Relaxed structures: Mg6ZnO7

Hydrostatic pressure was applied to Mg6ZnO7. The atoms and the lattice relaxed at each pressure.

Mg6ZnO7 (R-3m), at 2 GPa, relaxed in r2SCAN (VASP):
{"group": "R-3m", "cell": {"a": 2.964, "c": 50.805}, "sites": [["Mg", "6c", 0, 0, 0.1429], ["Mg", "6c", 0, 0, 0.2853], ["Mg", "6c", 0, 0, 0.4288], ["O", "3b", 0, 0, 0.5], ["O", "6c", 0, 0, 0.0718], ["O", "6c", 0, 0, 0.2141], ["O", "6c", 0, 0, 0.3582], ["Zn", "3a", 0, 0, 0]]}

Mg6ZnO7 (R-3m), at 2 GPa, relaxed in PBEsol (VASP):
{"group": "R-3m", "cell": {"a": 2.973, "c": 50.906}, "sites": [["Mg", "6c", 0, 0, 0.1429], ["Mg", "6c", 0, 0, 0.2854], ["Mg", "6c", 0, 0, 0.4287], ["O", "3b", 0, 0, 0.5], ["O", "6c", 0, 0, 0.0717], ["O", "6c", 0, 0, 0.2142], ["O", "6c", 0, 0, 0.358], ["Zn", "3a", 0, 0, 0]]}

Mg6ZnO7 (R-3m), at 4 GPa, relaxed in r2SCAN (VASP):
{"group": "R-3m", "cell": {"a": 2.954, "c": 50.624}, "sites": [["Mg", "6c", 0, 0, 0.143], ["Mg", "6c", 0, 0, 0.2853], ["Mg", "6c", 0, 0, 0.4289], ["O", "3b", 0, 0, 0.5], ["O", "6c", 0, 0, 0.0718], ["O", "6c", 0, 0, 0.2141], ["O", "6c", 0, 0, 0.3582], ["Zn", "3a", 0, 0, 0]]}

Mg6ZnO7 (R-3m), at 4 GPa, relaxed in PBEsol (VASP):
{"group": "R-3m", "cell": {"a": 2.962, "c": 50.715}, "sites": [["Mg", "6c", 0, 0, 0.1429], ["Mg", "6c", 0, 0, 0.2854], ["Mg", "6c", 0, 0, 0.4288], ["O", "3b", 0, 0, 0.5], ["O", "6c", 0, 0, 0.0717], ["O", "6c", 0, 0, 0.2142], ["O", "6c", 0, 0, 0.358], ["Zn", "3a", 0, 0, 0]]}

Mg6ZnO7 (R-3m), at 8 GPa, relaxed in r2SCAN (VASP):
{"group": "R-3m", "cell": {"a": 2.934, "c": 50.283}, "sites": [["Mg", "6c", 0, 0, 0.143], ["Mg", "6c", 0, 0, 0.2852], ["Mg", "6c", 0, 0, 0.4289], ["O", "3b", 0, 0, 0.5], ["O", "6c", 0, 0, 0.0718], ["O", "6c", 0, 0, 0.2141], ["O", "6c", 0, 0, 0.3582], ["Zn", "3a", 0, 0, 0]]}

Mg6ZnO7 (R-3m), at 8 GPa, relaxed in PBEsol (VASP):
{"group": "R-3m", "cell": {"a": 2.941, "c": 50.359}, "sites": [["Mg", "6c", 0, 0, 0.1429], ["Mg", "6c", 0, 0, 0.2854], ["Mg", "6c", 0, 0, 0.4288], ["O", "3b", 0, 0, 0.5], ["O", "6c", 0, 0, 0.0717], ["O", "6c", 0, 0, 0.2141], ["O", "6c", 0, 0, 0.3581], ["Zn", "3a", 0, 0, 0]]}
